Relaxed structures: ZrI4

Biaxial strain was applied to ZrI4 in the (001) plane. Positive strain is tensile. The atoms and the rest of the lattice relaxed, so that the only stress is the imposed one.

ZrI4 (C2/c), relaxed in PBE+D3(BJ) (VASP):
{"group": "C2/c", "cell": {"a": 13.493, "b": 8.262, "c": 7.047, "beta": 90.41}, "sites": [["I", "8f", 0.1205, 0.3826, 0.9175], ["I", "8f", 0.129, 0.1276, 0.4063], ["Zr", "4e", 0, 0.342, 0.25]]}

ZrI4 (C2/c), -0.75% biaxial strain in the (001) plane, relaxed in PBE+D3(BJ) (VASP):
{"group": "C2/c", "cell": {"a": 13.391, "b": 8.2, "c": 7.068, "beta": 90.31}, "sites": [["I", "8f", 0.121, 0.3812, 0.4172], ["I", "8f", 0.1298, 0.1262, 0.9057], ["Zr", "4e", 0, 0.3422, 0.75]]}

ZrI4 (C2/c), -1.5% biaxial strain in the (001) plane, relaxed in PBE+D3(BJ) (VASP):
{"group": "C2/c", "cell": {"a": 13.29, "b": 8.138, "c": 7.092, "beta": 90.21}, "sites": [["I", "8f", 0.1216, 0.3798, 0.417], ["I", "8f", 0.1306, 0.1248, 0.905], ["Zr", "4e", 0, 0.3424, 0.75]]}

ZrI4 (C2/c), -2.25% biaxial strain in the (001) plane, relaxed in PBE+D3(BJ) (VASP):
{"group": "C2/c", "cell": {"a": 13.189, "b": 8.076, "c": 7.117, "beta": 90.12}, "sites": [["I", "8f", 0.1221, 0.3783, 0.4168], ["I", "8f", 0.1314, 0.1235, 0.9043], ["Zr", "4e", 0, 0.3427, 0.75]]}

ZrI4 (C2/c), -2.25% biaxial strain in the (001) plane, other dimensions held, relaxed in PBE+D3(BJ) (VASP):
{"group": "C2/c", "cell": {"a": 13.189, "b": 8.076, "c": 7.047, "beta": 90.4}, "sites": [["I", "8f", 0.1227, 0.3782, 0.4163], ["I", "8f", 0.1311, 0.1233, 0.9077], ["Zr", "4e", 0, 0.3425, 0.75]]}
